BaSr3In4O10 (P1)

This crystal was built from Ba2In2O5 (Ima2) by replacing 75% of the Ba by Sr in an ordered pattern.

Method
Structure relaxed by PBE in the program VASP. Also run on that structure: the hybrid HSE06@PBE (GPAW). Relaxed separately: the machine-learned potential SevenNet-0.

Computing times, on virtual CPUs of a shared server
Method | k-points | One run
PBE (VASP) | 4×4×4 | not given
HSE06@PBE (GPAW) | 2×2×2 | 4.9 min on 6 CPUs
SevenNet-0 | n/a | under 1 s on 1 CPU
One run is the wall time to compute the 18-atom cell from scratch, at fixed geometry with those k-points, plus any analysis of its bands, orbitals and charges, which differs between methods.

Structure
The crystal is triclinic (P1). Its primitive cell in POSCAR format:
BaSr3In4O10
1.0
-0.0235 -0.0003 5.9591
0.0187 6.1691 -0.0003
-8.1049 3.0591 3.012
O In Ba Sr
10 4 1 3
Direct
0.6173 0.132 0.5014
0.1237 0.8845 0.48
0.5978 0.5604 0.7229
0.282 0.4437 0.2795
0.0642 0.193 0.7249
0.7806 0.7783 0.2794
0.2204 0.2233 0.0304
0.2417 0.7681 0.9758
0.7315 0.7651 0.9765
0.7142 0.2416 0.039
0.2651 0.1891 0.495
0.764 0.8173 0.496
0.4735 0.4974 0.0046
0.9727 0.9979 0.0047
0.0927 0.5919 0.7766
0.8839 0.4183 0.2174
0.5965 0.1296 0.7864
0.3849 0.8685 0.2094

Ba has 8 O at 2.67 to 3.16 Å; Sr has 7 O at 2.49 to 2.91 Å.

Properties
Property | Method and value
Band gap (eV) | PBE gives 0.98, HSE06@PBE gives 2.19
Formation energy (eV/atom) | PBE gives −2.093, SevenNet-0 gives −2.132
Volume per atom (Å³) | PBE gives 16.55, SevenNet-0 gives 16.56
Bulk modulus (GPa) | SevenNet-0 gives 98
Harmonic-mean electron mass (m_e) | PBE gives 0.278

In PBE the gap is direct; the valence edge is mainly O p.

Stability
At 0 K, SevenNet-0 finds no imaginary vibration in a supercell of 72 atoms.